Relaxed structures: RbI

In RbI, a fraction x of the I atoms was replaced by Cl. Every composition used one cell of 12 atoms with 6 of these sites, and the atoms and the lattice relaxed.

RbI (P63/mmc), relaxed in HSE06:
{"group": "P6_3/mmc", "cell": {"a": 5.141, "c": 9.027}, "sites": [["I", "2d", "1/3", "2/3", 0.75], ["Rb", "2a", 0, 0, 0]]}

RbI (P63/mmc), relaxed in r2SCAN+rVV10:
{"group": "P6_3/mmc", "cell": {"a": 5.029, "c": 8.897}, "sites": [["I", "2c", "1/3", "2/3", 0.25], ["Rb", "2a", 0, 0, 0]]}

RbI (P63/mmc), relaxed in HSEsol:
{"group": "P6_3/mmc", "cell": {"a": 5.034, "c": 8.879}, "sites": [["I", "2c", "1/3", "2/3", 0.25], ["Rb", "2a", 0, 0, 0]]}

Rb3I2Cl (Cmcm), relaxed in PBEsol:
{"group": "Cmcm", "cell": {"a": 14.756, "b": 8.362, "c": 8.523}, "sites": [["Cl", "4c", 0, 0.3352, 0.25], ["I", "8g", 0.1725, 0.1584, 0.75], ["Rb", "4a", 0, 0, 0], ["Rb", "8e", 0.1474, 0.5, 0]]}

Rb3I2Cl (Cmcm), relaxed in r2SCAN:
{"group": "Cmcm", "cell": {"a": 14.923, "b": 8.502, "c": 8.633}, "sites": [["Cl", "4c", 0, 0.3342, 0.25], ["I", "8g", 0.1724, 0.1594, 0.75], ["Rb", "4a", 0, 0, 0], ["Rb", "8e", 0.1472, 0.5, 0]]}

Rb3I2Cl (Cmcm), relaxed in r2SCAN+rVV10:
{"group": "Cmcm", "cell": {"a": 14.752, "b": 8.348, "c": 8.54}, "sites": [["Cl", "4c", 0, 0.3305, 0.25], ["I", "8g", 0.1736, 0.1576, 0.75], ["Rb", "4a", 0, 0, 0], ["Rb", "8e", 0.1461, 0.5, 0]]}

Rb2ICl (Amm2), relaxed in PBEsol:
{"group": "Amm2", "cell": {"a": 8.384, "b": 14.205, "c": 8.367}, "sites": [["Cl", "2a", 0, 0, 0.6694], ["Cl", "4e", 0.5, 0.1676, 0.501], ["I", "2b", 0.5, 0, 0.0158], ["I", "4d", 0, 0.1591, 0.1566], ["Rb", "4c", 0.2572, 0, 0.373], ["Rb", "8f", 0.2583, 0.1677, 0.8134]]}

Rb2ICl (Amm2), relaxed in r2SCAN:
{"group": "Amm2", "cell": {"a": 8.485, "b": 14.421, "c": 8.46}, "sites": [["Cl", "2a", 0, 0, 0.6702], ["Cl", "4e", 0.5, 0.168, 0.4999], ["I", "2b", 0.5, 0, 0.0153], ["I", "4d", 0, 0.1596, 0.1574], ["Rb", "4c", 0.2574, 0, 0.3735], ["Rb", "8f", 0.2587, 0.1676, 0.8133]]}

Rb2ICl (Amm2), relaxed in r2SCAN+rVV10:
{"group": "Amm2", "cell": {"a": 8.398, "b": 14.183, "c": 8.36}, "sites": [["Cl", "2a", 0, 0, 0.673], ["Cl", "4e", 0.5, 0.1695, 0.4981], ["I", "2b", 0.5, 0, 0.0183], ["I", "4d", 0, 0.1586, 0.1558], ["Rb", "4c", 0.2572, 0, 0.3756], ["Rb", "8f", 0.2594, 0.1678, 0.8124]]}

Rb2ICl (Amm2), relaxed in HSEsol:
{"group": "Amm2", "cell": {"a": 8.385, "b": 14.229, "c": 8.369}, "sites": [["Cl", "2a", 0, 0, 0.6691], ["Cl", "4e", 0.5, 0.1674, 0.5011], ["I", "2b", 0.5, 0, 0.0154], ["I", "4d", 0, 0.1594, 0.1569], ["Rb", "4c", 0.2573, 0, 0.3729], ["Rb", "8f", 0.2583, 0.1676, 0.8134]]}

Rb6ICl5 (P-62m), relaxed in PBEsol:
{"group": "P-62m", "cell": {"a": 7.971, "c": 8.099}, "sites": [["Cl", "2c", "1/3", "2/3", 0], ["Cl", "3g", 0, 0.6751, 0.5], ["I", "1a", 0, 0, 0], ["Rb", "6i", 0, 0.3536, 0.2575]]}

Rb6ICl5 (P-62m), relaxed in r2SCAN:
{"group": "P-62m", "cell": {"a": 8.064, "c": 8.185}, "sites": [["Cl", "2c", "1/3", "2/3", 0], ["Cl", "3g", 0, 0.6758, 0.5], ["I", "1a", 0, 0, 0], ["Rb", "6i", 0, 0.3541, 0.2579]]}

Rb6ICl5 (P-62m), relaxed in r2SCAN+rVV10:
{"group": "P-62m", "cell": {"a": 7.96, "c": 8.113}, "sites": [["Cl", "2c", "1/3", "2/3", 0], ["Cl", "3g", 0, 0.6784, 0.5], ["I", "1a", 0, 0, 0], ["Rb", "6i", 0, 0.355, 0.2582]]}

RbCl (P63/mmc), relaxed in HSE06:
{"group": "P6_3/mmc", "cell": {"a": 4.595, "c": 8.08}, "sites": [["Cl", "2c", "1/3", "2/3", 0.25], ["Rb", "2a", 0, 0, 0]]}

RbCl (P63/mmc), relaxed in PBEsol:
{"group": "P6_3/mmc", "cell": {"a": 4.51, "c": 7.947}, "sites": [["Cl", "2d", "1/3", "2/3", 0.75], ["Rb", "2a", 0, 0, 0]]}

RbCl (P63/mmc), relaxed in r2SCAN:
{"group": "P6_3/mmc", "cell": {"a": 4.56, "c": 8.028}, "sites": [["Cl", "2c", "1/3", "2/3", 0.25], ["Rb", "2a", 0, 0, 0]]}

RbCl (P63/mmc), relaxed in r2SCAN+rVV10:
{"group": "P6_3/mmc", "cell": {"a": 4.506, "c": 7.965}, "sites": [["Cl", "2d", "1/3", "2/3", 0.75], ["Rb", "2a", 0, 0, 0]]}
